Relaxed structures: GaAlNAs

In GaAlNAs, one As atom in 7 was replaced by S or Te. All runs used one cell of 28 atoms, in which the atoms and the lattice relaxed.

GaAlNAs (R3m), relaxed in LDA (CP2K):
{"group": "R3m", "cell": {"a": 3.544, "c": 17.757}, "sites": [["Al", "3a", 0, 0, 0.0179], ["As", "3a", 0, 0, 0.6226], ["Ga", "3a", 0, 0, 0.4868], ["N", "3a", 0, 0, 0.1227]]}

S substituting for As in GaAlNAs (R3m), 1 in 7, relaxed in PBE (VASP):
{"group": "R3", "cell": {"a": 9.61, "c": 17.914}, "sites": [["Al", "3a", 0, 0, 0.7316], ["Al", "9b", 0.0459, 0.2339, 0.3978], ["Al", "9b", 0.1464, 0.7197, 0.7319], ["As", "9b", 0.0536, 0.2415, 0.0045], ["As", "9b", 0.1427, 0.717, 0.3383], ["Ga", "3a", 0, 0, 0.196], ["Ga", "9b", 0.0456, 0.2374, 0.8676], ["Ga", "9b", 0.1445, 0.7151, 0.2015], ["N", "3a", 0, 0, 0.8368], ["N", "9b", 0.0475, 0.2334, 0.5025], ["N", "9b", 0.1469, 0.7146, 0.8377], ["S", "3a", 0, 0, 0.3404]]}

S substituting for As in GaAlNAs (R3m), 1 in 7, relaxed in r2SCAN (VASP):
{"group": "R3", "cell": {"a": 9.508, "c": 17.714}, "sites": [["Al", "3a", 0, 0, 0.5544], ["Al", "9b", 0.0524, 0.8128, 0.2206], ["Al", "9b", 0.1448, 0.4319, 0.5548], ["As", "9b", 0.05, 0.809, 0.6143], ["As", "9b", 0.1451, 0.4254, 0.9482], ["Ga", "3a", 0, 0, 0.0886], ["Ga", "9b", 0.0484, 0.8109, 0.7508], ["Ga", "9b", 0.1416, 0.4292, 0.0846], ["N", "3a", 0, 0, 0.4489], ["N", "9b", 0.0479, 0.8136, 0.1145], ["N", "9b", 0.1472, 0.4331, 0.4498], ["S", "3a", 0, 0, 0.9455]]}

S substituting for As in GaAlNAs (R3m), 1 in 7, relaxed in LDA (CP2K):
{"group": "R3", "cell": {"a": 9.4, "c": 17.589}, "sites": [["Al", "3a", 0, 0, 0.1257], ["Al", "9b", 0.0533, 0.8133, 0.7917], ["Al", "9b", 0.1446, 0.4319, 0.1262], ["As", "9b", 0.0499, 0.8091, 0.186], ["As", "9b", 0.146, 0.4255, 0.5198], ["Ga", "3a", 0, 0, 0.6594], ["Ga", "9b", 0.0482, 0.8105, 0.3226], ["Ga", "9b", 0.1415, 0.4294, 0.6564], ["N", "3a", 0, 0, 0.0201], ["N", "9b", 0.048, 0.8131, 0.6855], ["N", "9b", 0.1471, 0.4329, 0.021], ["S", "3a", 0, 0, 0.5175]]}

Te substituting for As in GaAlNAs (R3m), 1 in 7, relaxed in PBE (VASP):
{"group": "R3", "cell": {"a": 9.719, "c": 18.125}, "sites": [["Al", "3a", 0, 0, 0.5532], ["Al", "9b", 0.0476, 0.8076, 0.2213], ["Al", "9b", 0.1291, 0.4106, 0.5508], ["As", "9b", 0.0458, 0.8101, 0.6147], ["As", "9b", 0.1447, 0.4306, 0.9472], ["Ga", "3a", 0, 0, 0.097], ["Ga", "9b", 0.05, 0.8112, 0.7515], ["Ga", "9b", 0.1444, 0.4294, 0.0835], ["N", "3a", 0, 0, 0.4487], ["N", "9b", 0.0466, 0.8092, 0.117], ["N", "9b", 0.1426, 0.4275, 0.4478], ["Te", "3a", 0, 0, 0.9499]]}

Te substituting for As in GaAlNAs (R3m), 1 in 7, relaxed in r2SCAN (VASP):
{"group": "R3", "cell": {"a": 9.622, "c": 17.896}, "sites": [["Al", "3a", 0, 0, 0.5538], ["Al", "9b", 0.0475, 0.8075, 0.2218], ["Al", "9b", 0.1291, 0.4107, 0.5511], ["As", "9b", 0.046, 0.8101, 0.6148], ["As", "9b", 0.1445, 0.4306, 0.9472], ["Ga", "3a", 0, 0, 0.0966], ["Ga", "9b", 0.0496, 0.8108, 0.751], ["Ga", "9b", 0.1443, 0.4297, 0.083], ["N", "3a", 0, 0, 0.4487], ["N", "9b", 0.0467, 0.8092, 0.1169], ["N", "9b", 0.1424, 0.4273, 0.4477], ["Te", "3a", 0, 0, 0.9501]]}

Te substituting for As in GaAlNAs (R3m), 1 in 7, relaxed in LDA (CP2K):
{"group": "R3", "cell": {"a": 9.501, "c": 17.801}, "sites": [["Al", "3a", 0, 0, 0.4468], ["Al", "9b", 0.0522, 0.2569, 0.1158], ["Al", "9b", 0.1407, 0.7143, 0.4455], ["As", "9b", 0.0473, 0.2357, 0.7192], ["As", "9b", 0.1435, 0.7122, 0.0513], ["Ga", "3a", 0, 0, 0.9035], ["Ga", "9b", 0.0484, 0.2373, 0.5832], ["Ga", "9b", 0.1443, 0.716, 0.915], ["N", "3a", 0, 0, 0.5518], ["N", "9b", 0.0485, 0.2392, 0.2191], ["N", "9b", 0.1421, 0.7136, 0.5502], ["Te", "3a", 0, 0, 0.0502]]}
